Relaxed structures: Cd5ZnO6

Films of Cd5ZnO6 with (010) faces were cut to different thicknesses. Each has the bulk's composition, and bare surfaces. Indices refer to the conventional cell of the ordered crystal (C2/m). On the cubic axes of the simpler crystal in which Zn and Cd aren't told apart, (010) is of the type {110}. The in-plane lattice was held at the bulk's, and all atoms relaxed.

Cd5ZnO6 (C2/m), relaxed in r2SCAN:
{"group": "C2/m", "cell": {"a": 5.679, "b": 9.861, "c": 5.672, "beta": 109.42}, "sites": [["Cd", "2a", 0, 0, 0], ["Cd", "4g", 0, 0.334, 0], ["Cd", "4h", 0, 0.1668, 0.5], ["O", "4i", 0.2327, 0.5, 0.2693], ["O", "8j", 0.2411, 0.3411, 0.7445], ["Zn", "2d", 0, 0.5, 0.5]]}

Cd5ZnO6 (C2/m), relaxed in PBEsol:
{"group": "C2/m", "cell": {"a": 5.663, "b": 9.83, "c": 5.656, "beta": 109.45}, "sites": [["Cd", "2a", 0, 0, 0], ["Cd", "4g", 0, 0.3338, 0], ["Cd", "4h", 0, 0.1668, 0.5], ["O", "4i", 0.2321, 0.5, 0.2701], ["O", "8j", 0.241, 0.3413, 0.7444], ["Zn", "2d", 0, 0.5, 0.5]]}

Cd5ZnO6 (C2/m), relaxed in r2SCAN+D3(BJ)-ATM:
{"group": "C2/m", "cell": {"a": 5.665, "b": 9.832, "c": 5.657, "beta": 109.44}, "sites": [["Cd", "2a", 0, 0, 0], ["Cd", "4g", 0, 0.3338, 0], ["Cd", "4h", 0, 0.1668, 0.5], ["O", "4i", 0.233, 0.5, 0.2689], ["O", "8j", 0.2408, 0.3412, 0.7442], ["Zn", "2d", 0, 0.5, 0.5]]}

Cd5ZnO6 (C2/m), relaxed in HSE06:
{"group": "C2/m", "cell": {"a": 5.68, "b": 9.863, "c": 5.674, "beta": 109.4}, "sites": [["Cd", "2a", 0, 0, 0], ["Cd", "4g", 0, 0.3344, 0], ["Cd", "4h", 0, 0.1668, 0.5], ["O", "4i", 0.2336, 0.5, 0.2688], ["O", "8j", 0.2418, 0.3407, 0.7454], ["Zn", "2d", 0, 0.5, 0.5]]}

Cd5ZnO6 (C2/m), relaxed in HISS:
{"group": "C2/m", "cell": {"a": 5.647, "b": 9.81, "c": 5.64, "beta": 109.36}, "sites": [["Cd", "2a", 0, 0, 0], ["Cd", "4g", 0, 0.3346, 0], ["Cd", "4h", 0, 0.1669, 0.5], ["O", "4i", 0.2339, 0.5, 0.2684], ["O", "8j", 0.2421, 0.3405, 0.7457], ["Zn", "2d", 0, 0.5, 0.5]]}

The (010) surface of Cd5ZnO6 (C2/m), 4.9 Å film, relaxed in r2SCAN:
12
Lattice="5.6718 0.0022 0 -1.8896 5.3556 0 0 0 16.2787" pbc="T T F"
Cd 0 0 6.556
O 3.726 1.262 6.65
Cd 1.891 2.679 6.556
O 0.056 4.096 6.65
Zn 2.836 0.001 8.139
O 1.029 1.281 8.139
Cd -0.945 2.678 8.139
O 2.754 4.077 8.139
O 3.726 1.262 9.629
O 0.056 4.096 9.629
Cd 0 0 9.723
Cd 1.891 2.679 9.723

The (010) surface of Cd5ZnO6 (C2/m), 4.9 Å film, relaxed in PBEsol:
12
Lattice="5.6563 0.0002 0 -1.8863 5.34 0 0 0 16.2787" pbc="T T F"
Cd 0 0 6.558
Cd 1.885 2.67 6.558
O 3.716 1.257 6.664
O 0.054 4.083 6.664
Zn 2.828 0 8.139
O 1.029 1.274 8.139
Cd -0.943 2.67 8.139
O 2.741 4.066 8.139
O 3.716 1.257 9.614
O 0.054 4.083 9.614
Cd 0 0 9.721
Cd 1.885 2.67 9.72

The (010) surface of Cd5ZnO6 (C2/m), 4.9 Å film, relaxed in r2SCAN+D3(BJ)-ATM:
12
Lattice="5.6575 -0.0003 0 -1.8872 5.3421 0 0 0 16.2787" pbc="T T F"
Cd 0 0 6.554
O 3.716 1.257 6.648
Cd 1.885 2.671 6.554
O 0.054 4.085 6.648
Zn 2.829 0 8.139
O 1.027 1.276 8.139
Cd -0.944 2.671 8.139
O 2.744 4.066 8.139
O 3.716 1.257 9.631
O 0.054 4.085 9.631
Cd 0 0 9.724
Cd 1.885 2.671 9.724

The (010) surface of Cd5ZnO6 (C2/m), 4.9 Å film, relaxed in HISS:
12
Lattice="5.6412 0.0046 0 -1.8772 5.3263 0 0 0 16.2787" pbc="T T F"
Cd 0 0 6.581
O 3.714 1.267 6.647
Cd 1.882 2.665 6.581
O 0.05 4.064 6.647
Zn 2.821 0.002 8.139
O 1.015 1.281 8.139
Cd -0.939 2.663 8.139
O 2.749 4.05 8.139
O 3.714 1.267 9.632
O 0.05 4.064 9.632
Cd 0 0 9.698
Cd 1.882 2.665 9.698

The (010) surface of Cd5ZnO6 (C2/m), 9.8 Å film, relaxed in r2SCAN:
24
Lattice="5.6718 0.0022 0 -1.8896 5.3556 0 0 0 21.1938" pbc="T T F"
Cd 0 0 6.57
O 3.738 1.273 6.639
Cd 1.891 2.679 6.572
O 0.045 4.084 6.639
Zn 2.836 0.001 7.977
O 1.064 1.259 8.099
Cd -0.945 2.678 8.085
O 2.719 4.099 8.099
O 3.773 1.313 9.724
O 0.009 4.044 9.724
Cd 0 0 9.797
Cd 1.891 2.679 9.814
Cd 2.836 0.001 11.38
Cd -0.945 2.678 11.396
O 0.954 1.367 11.47
O 2.828 3.991 11.47
Cd 0 0 13.109
O 3.663 1.421 13.095
O 0.119 3.937 13.095
Zn 1.891 2.679 13.217
Cd 2.836 0.001 14.622
O 0.989 1.407 14.555
Cd -0.945 2.678 14.624
O 2.793 3.951 14.555

The (010) surface of Cd5ZnO6 (C2/m), 9.8 Å film, relaxed in PBEsol:
24
Lattice="5.6563 0.0002 0 -1.8863 5.34 0 0 0 21.1938" pbc="T T F"
Cd 0 0 6.583
Cd 1.885 2.67 6.584
O 3.727 1.268 6.653
O 0.043 4.072 6.653
Zn 2.828 0 7.991
O 1.066 1.251 8.109
Cd -0.943 2.67 8.088
O 2.704 4.089 8.109
O 3.761 1.307 9.726
O 0.009 4.033 9.726
Cd 0 0 9.804
Cd 1.885 2.67 9.816
Cd 2.828 0 11.378
Cd -0.943 2.67 11.39
O 0.952 1.363 11.468
O 2.818 3.977 11.468
Cd 0 0 13.106
O 3.648 1.419 13.085
O 0.123 3.921 13.085
Zn 1.885 2.67 13.203
O 0.986 1.402 14.541
O 2.784 3.938 14.541
Cd 2.828 0 14.61
Cd -0.943 2.67 14.611

The (010) surface of Cd5ZnO6 (C2/m), 9.8 Å film, relaxed in r2SCAN+D3(BJ)-ATM:
24
Lattice="5.6575 -0.0003 0 -1.8872 5.3421 0 0 0 21.1938" pbc="T T F"
Cd 0 0 6.576
O 3.726 1.267 6.644
Cd 1.885 2.671 6.577
O 0.044 4.075 6.644
Zn 2.829 0 7.993
O 1.059 1.257 8.107
Cd -0.944 2.671 8.09
O 2.712 4.085 8.107
O 3.761 1.304 9.722
O 0.009 4.038 9.722
Cd 0 0 9.801
Cd 1.885 2.671 9.814
Cd 2.829 0 11.38
Cd -0.944 2.671 11.392
O 0.953 1.367 11.472
O 2.818 3.975 11.472
Cd 0 0 13.104
O 3.655 1.414 13.087
O 0.115 3.928 13.087
Zn 1.885 2.671 13.201
O 0.988 1.404 14.55
O 2.783 3.938 14.55
Cd 2.829 0 14.617
Cd -0.944 2.671 14.618

The (010) surface of Cd5ZnO6 (C2/m), 9.8 Å film, relaxed in HSE06:
24
Lattice="5.6737 0.0027 0 -1.8897 5.3568 0 0 0 21.1938" pbc="T T F"
Cd 0 0 6.579
O 3.747 1.287 6.615
Cd 1.892 2.68 6.586
O 0.037 4.073 6.615
Zn 2.837 0.001 7.924
O 1.066 1.256 8.077
Cd -0.945 2.678 8.079
O 2.718 4.104 8.077
O 3.78 1.333 9.74
O 0.004 4.027 9.74
Cd 0 0 9.798
Cd 1.892 2.68 9.829
Cd 2.837 0.001 11.365
Cd -0.945 2.678 11.396
O 0.949 1.348 11.454
O 2.835 4.011 11.454
Cd 0 0 13.115
O 3.663 1.425 13.117
O 0.121 3.934 13.117
Zn 1.892 2.68 13.269
Cd 2.837 0.001 14.608
O 0.982 1.394 14.579
Cd -0.945 2.678 14.615
O 2.802 3.965 14.579

The (010) surface of Cd5ZnO6 (C2/m), 9.8 Å film, relaxed in HISS:
24
Lattice="5.6412 0.0046 0 -1.8772 5.3263 0 0 0 21.1938" pbc="T T F"
Cd 0 0 6.601
O 3.727 1.281 6.637
Cd 1.882 2.665 6.609
O 0.037 4.049 6.637
Zn 2.821 0.002 7.936
O 1.056 1.252 8.087
Cd -0.939 2.663 8.097
O 2.708 4.079 8.087
O 3.76 1.328 9.746
O 0.004 4.003 9.746
Cd 0 0 9.799
Cd 1.882 2.665 9.834
Cd 2.821 0.002 11.36
O 0.942 1.34 11.448
Cd -0.939 2.663 11.395
O 2.822 3.991 11.448
Cd 0 0 13.097
O 3.647 1.416 13.107
O 0.117 3.915 13.107
Zn 1.882 2.665 13.257
Cd 2.821 0.002 14.584
O 0.976 1.386 14.557
Cd -0.939 2.663 14.593
O 2.788 3.945 14.557

The (010) surface of Cd5ZnO6 (C2/m), 14.7 Å film, relaxed in r2SCAN:
36
Lattice="5.6718 0.0022 0 -1.8896 5.3556 0 0 0 26.109" pbc="T T F"
Cd 0 0 6.563
O 3.736 1.271 6.633
Cd 1.891 2.679 6.561
O 0.046 4.087 6.633
Zn 2.836 0.001 7.982
O 1.061 1.263 8.094
Cd -0.945 2.678 8.08
O 2.722 4.095 8.094
O 3.774 1.304 9.712
O 0.008 4.054 9.712
Cd 0 0 9.784
Cd 1.891 2.679 9.79
Cd 2.836 0.001 11.399
Cd -0.945 2.678 11.412
O 0.962 1.381 11.484
O 2.821 3.977 11.484
Cd 0 0 13.054
O 3.633 1.439 13.054
Zn 1.891 2.679 13.054
O 0.149 3.919 13.054
O 0.962 1.381 14.625
O 2.821 3.977 14.625
Cd 2.836 0.001 14.71
Cd -0.945 2.678 14.697
Cd 0 0 16.325
Cd 1.891 2.679 16.319
O 3.774 1.304 16.397
O 0.008 4.054 16.397
O 1.061 1.263 18.015
Cd -0.945 2.678 18.029
O 2.722 4.095 18.015
Zn 2.836 0.001 18.127
Cd 0 0 19.546
O 3.736 1.271 19.476
Cd 1.891 2.679 19.548
O 0.046 4.087 19.476

The (010) surface of Cd5ZnO6 (C2/m), 14.7 Å film, relaxed in PBEsol:
36
Lattice="5.6563 0.0002 0 -1.8863 5.34 0 0 0 26.109" pbc="T T F"
Cd 0 0 6.583
Cd 1.885 2.67 6.58
O 3.726 1.266 6.658
O 0.044 4.074 6.658
Zn 2.828 0 8.004
O 1.063 1.255 8.115
Cd -0.943 2.67 8.093
O 2.707 4.085 8.115
O 3.763 1.298 9.723
O 0.007 4.042 9.723
Cd 0 0 9.798
Cd 1.885 2.67 9.8
Cd 2.828 0 11.405
Cd -0.943 2.67 11.414
O 0.959 1.377 11.492
O 2.811 3.964 11.492
Cd 0 0 13.054
O 3.619 1.436 13.054
Zn 1.885 2.67 13.054
O 0.151 3.904 13.054
O 0.959 1.377 14.617
O 2.811 3.964 14.617
Cd 2.828 0 14.704
Cd -0.943 2.67 14.695
Cd 0 0 16.311
Cd 1.885 2.67 16.309
O 3.763 1.298 16.386
O 0.007 4.042 16.386
O 1.063 1.255 17.994
Cd -0.943 2.67 18.016
O 2.707 4.085 17.994
Zn 2.828 0 18.105
Cd 0 0 19.526
O 3.726 1.266 19.451
Cd 1.885 2.67 19.529
O 0.044 4.074 19.451

The (010) surface of Cd5ZnO6 (C2/m), 14.7 Å film, relaxed in r2SCAN+D3(BJ)-ATM:
36
Lattice="5.6575 -0.0003 0 -1.8872 5.3421 0 0 0 26.109" pbc="T T F"
Cd 0 0 6.575
O 3.725 1.265 6.645
Cd 1.885 2.671 6.573
O 0.045 4.076 6.645
Zn 2.829 0 8.004
O 1.056 1.26 8.109
Cd -0.944 2.671 8.093
O 2.714 4.082 8.109
O 3.763 1.296 9.718
O 0.008 4.046 9.718
Cd 0 0 9.795
Cd 1.885 2.671 9.798
Cd 2.829 0 11.404
Cd -0.944 2.671 11.414
O 0.96 1.379 11.49
O 2.811 3.963 11.49
Cd 0 0 13.054
O 3.627 1.431 13.054
Zn 1.885 2.671 13.054
O 0.143 3.91 13.054
O 0.96 1.379 14.619
O 2.811 3.963 14.619
Cd 2.829 0 14.705
Cd -0.944 2.671 14.695
Cd 0 0 16.314
Cd 1.885 2.671 16.311
O 3.763 1.296 16.391
O 0.008 4.046 16.391
O 1.056 1.26 18
Cd -0.944 2.671 18.016
O 2.714 4.082 18
Zn 2.829 0 18.105
Cd 0 0 19.534
O 3.725 1.265 19.464
Cd 1.885 2.671 19.536
O 0.045 4.076 19.464

The (010) surface of Cd5ZnO6 (C2/m), 14.7 Å film, relaxed in HSE06:
36
Lattice="5.6737 0.0027 0 -1.8897 5.3568 0 0 0 26.109" pbc="T T F"
Cd 0 0 6.573
O 3.744 1.281 6.611
Cd 1.892 2.68 6.573
O 0.04 4.079 6.611
Zn 2.837 0.001 7.947
O 1.06 1.264 8.077
Cd -0.945 2.678 8.073
O 2.724 4.096 8.077
O 3.781 1.317 9.719
O 0.003 4.043 9.719
Cd 0 0 9.783
Cd 1.892 2.68 9.797
Cd 2.837 0.001 11.394
Cd -0.945 2.678 11.414
O 0.957 1.369 11.474
O 2.827 3.991 11.474
Cd 0 0 13.054
O 3.628 1.444 13.054
Zn 1.892 2.68 13.054
O 0.156 3.915 13.054
O 0.957 1.369 14.635
O 2.827 3.991 14.635
Cd 2.837 0.001 14.715
Cd -0.945 2.678 14.695
Cd 0 0 16.326
Cd 1.892 2.68 16.312
O 3.781 1.317 16.39
O 0.003 4.043 16.39
O 1.06 1.264 18.032
Cd -0.945 2.678 18.036
O 2.724 4.096 18.032
Zn 2.837 0.001 18.162
Cd 0 0 19.536
O 3.744 1.281 19.498
Cd 1.892 2.68 19.536
O 0.04 4.079 19.498

The (010) surface of Cd5ZnO6 (C2/m), 14.7 Å film, relaxed in HISS:
36
Lattice="5.6412 0.0046 0 -1.8772 5.3263 0 0 0 26.109" pbc="T T F"
Cd 0 0 6.61
O 3.724 1.276 6.647
Cd 1.882 2.665 6.611
O 0.04 4.055 6.647
Zn 2.821 0.002 7.97
O 1.05 1.26 8.1
Cd -0.939 2.663 8.104
O 2.714 4.071 8.1
O 3.762 1.312 9.738
O 0.002 4.018 9.738
Cd 0 0 9.798
Cd 1.882 2.665 9.815
Cd 2.821 0.002 11.402
Cd -0.939 2.663 11.426
O 0.951 1.36 11.48
O 2.813 3.971 11.48
Cd 0 0 13.054
O 3.611 1.435 13.054
Zn 1.882 2.665 13.054
O 0.153 3.896 13.054
O 0.951 1.36 14.629
O 2.813 3.971 14.629
Cd 2.821 0.002 14.707
Cd -0.939 2.663 14.683
Cd 0 0 16.311
Cd 1.882 2.665 16.294
O 3.762 1.312 16.371
O 0.002 4.018 16.371
O 1.05 1.26 18.009
Cd -0.939 2.663 18.005
O 2.714 4.071 18.009
Zn 2.821 0.002 18.139
Cd 0 0 19.499
O 3.724 1.276 19.462
Cd 1.882 2.665 19.498
O 0.04 4.055 19.462
